Relaxed structures: InGaAlSb3

The Al and Ga atoms of InGaAlSb3 were arranged in different patterns on the sites that they share. All patterns used one cell of 24 atoms with 8 of these sites, and the atoms and the lattice relaxed.

InGaAlSb3 (Cm), relaxed in PBEsol (VASP):
{"group": "Cm", "cell": {"a": 5.539, "b": 5.544, "c": 10.705, "beta": 104.89}, "sites": [["Al", "2a", 0.4904, 0, 0.9799], ["Ga", "2a", 0.1455, 0, 0.2934], ["In", "2a", 0.3126, 0.5, 0.6234], ["Sb", "2a", 0.0177, 0, 0.0348], ["Sb", "2a", 0.1737, 0.5, 0.3496], ["Sb", "2a", 0.36, 0, 0.7189]]}

InGaAlSb3 (Pm), relaxed in PBEsol (VASP):
{"group": "Pm", "cell": {"a": 5.52, "b": 5.526, "c": 10.799, "beta": 104.5}, "sites": [["Al", "1a", 0.1471, 0, 0.2935], ["Al", "1a", 0.4887, 0, 0.9773], ["Ga", "1b", 0.6455, 0.5, 0.2932], ["Ga", "1b", 0.9889, 0.5, 0.9781], ["In", "1a", 0.8118, 0, 0.6221], ["In", "1b", 0.3118, 0.5, 0.622], ["Sb", "1a", 0.0178, 0, 0.0361], ["Sb", "1a", 0.3594, 0, 0.7191], ["Sb", "1a", 0.6758, 0, 0.3515], ["Sb", "1b", 0.1755, 0.5, 0.352], ["Sb", "1b", 0.5178, 0.5, 0.0358], ["Sb", "1b", 0.8599, 0.5, 0.7194]]}

InGaAlSb3 (P1), Cm order, relaxed in PBEsol (VASP):
24
Lattice="-7.6696 0.0057 -0.013 -0.0059 7.9755 0.0132 1.8982 1.9748 -10.4352" pbc="T T T"
Ga -3.855 3.973 -10.224
Al -0.015 3.969 -10.192
Ga -3.858 7.961 -10.217
Al -0.018 7.957 -10.185
Sb -3.856 3.98 -7.517
Sb -0.011 3.978 -7.495
Sb -3.859 7.968 -7.51
Sb -0.014 7.966 -7.489
In -5.766 1.989 -6.492
In -1.933 1.985 -6.516
In -5.769 5.976 -6.485
In -1.936 5.972 -6.51
Sb -5.786 2.004 -3.663
Sb -1.901 1.975 -3.69
Sb -5.789 5.992 -3.657
Sb -1.904 5.963 -3.683
Ga -3.835 3.984 -3.057
Al -0.017 3.981 -3.052
Ga -3.838 7.972 -3.051
Al -0.02 7.969 -3.045
Sb -3.804 3.986 -0.372
Sb -0.033 3.989 -0.367
Sb -3.807 7.974 -0.365
Sb -0.036 7.977 -0.361

InGaAlSb3 (P1), P1 order, relaxed in PBEsol (VASP) (doubtful: the cells may differ in a second way, such as a distortion that only some of them made, so their differences needn't come from the stated change):
24
Lattice="-7.6793 0.004 -0.0112 -0.004 7.9663 0.0147 1.9037 1.9706 -10.4298" pbc="T T T"
Ga -3.859 3.968 -10.247
Al -0.013 3.966 -10.182
Ga -3.862 7.948 -10.217
Al -0.014 7.944 -10.152
Sb -3.861 3.973 -7.541
Sb 0 3.969 -7.485
Sb -3.864 7.961 -7.51
Sb -0.004 7.954 -7.454
In -5.758 1.99 -6.468
In -1.941 1.988 -6.515
In -5.759 5.96 -6.471
In -1.945 5.957 -6.517
Sb -1.931 1.993 -3.688
Sb -1.932 5.949 -3.693
Sb -5.767 2.006 -3.64
Sb -5.766 5.955 -3.644
Al -3.833 3.979 -3.053
Al -0.024 3.978 -3.061
Ga -3.838 7.957 -3.04
Ga -0.02 7.954 -3.049
Sb -3.808 3.988 -0.366
Sb -0.042 3.987 -0.376
Sb -3.802 7.963 -0.356
Sb -0.039 7.963 -0.365
